Relaxed structures: WZrS4

The Zr and W atoms of WZrS4 were arranged in different patterns on the sites that they share. All patterns used one cell of 24 atoms with 8 of these sites, and the atoms and the lattice relaxed.

WZrS4 (P2221), relaxed in PBE (VASP):
{"group": "P222_1", "cell": {"a": 5.591, "b": 10.284, "c": 5.748}, "sites": [["S", "2a", 0.2325, 0, 0.5], ["S", "2b", 0.2811, 0.5, 0.5], ["S", "4e", 0.2796, 0.2578, 0.9953], ["W", "2d", 0.5, 0.3755, 0.25], ["Zr", "2c", 0, 0.1401, 0.25]]}
